Zn6P3BrCl2 (P31m)

This crystal was modelled from Zn2PBr (P3m1; itself made from ZnO by substitution) by replacing 66.7% of the Br by Cl in an ordered pattern.

Structure relaxed by PBE+D3(BJ) in our DFT code. Relaxed separately: r2SCAN+D4+SOC (our DFT code) and the machine-learned potential PET-OMat-S+D3(BJ).

Computing times, on virtual CPUs of a shared Intel Xeon (Granite Rapids) server
Method | k-points | One run
PBE+D3(BJ) (our DFT code) | 4×4×4 | 60 s on 1 CPU
r2SCAN+D4+SOC (our DFT code) | 4×4×4 | 1.7 min on 6 CPUs
PET-OMat-S+D3(BJ) | n/a | under 1 s on 1 CPU
One run is the wall time to compute the 12-atom cell from scratch, at fixed geometry with those k-points, plus any analysis of its bands, orbitals and charges, which differs between methods.

The formation energy's elemental references include the Br2 molecule and orthorhombic P.

The crystal is trigonal (P31m). Its primitive cell in extended XYZ format, in Å:
12
Lattice="0 6.8619 0 -5.9426 -3.431 0 0 0 6.6517" pbc="T T T"
P -3.966 -2.285 2.646
P -1.981 1.138 2.646
P -5.938 1.146 2.646
Zn 0 0 2.845
Zn -3.962 0 2.845
Zn -1.981 3.431 2.791
Zn -4.012 -2.259 0.394
Zn -1.981 1.086 0.394
Zn -5.893 1.172 0.394
Cl 0 0 5.875
Cl -3.962 0 5.875
Br -1.981 3.431 5.783

At 0 K, PET-OMat-S+D3(BJ) finds no imaginary vibration at the zone centre.

Property | Method and value
Formation energy (eV/atom) | PBE+D3(BJ) gives −0.425, r2SCAN+D4+SOC gives −0.566, PET-OMat-S+D3(BJ) gives −0.460
Volume per atom (Å³) | PBE+D3(BJ) gives 22.60, r2SCAN+D4+SOC gives 22.61, PET-OMat-S+D3(BJ) gives 22.60

It has no band gap in PBE+D3(BJ). Local-orbital PBEsol+D3(BJ) in the program SIESTA disagrees on the formation energy, giving −0.261 eV/atom.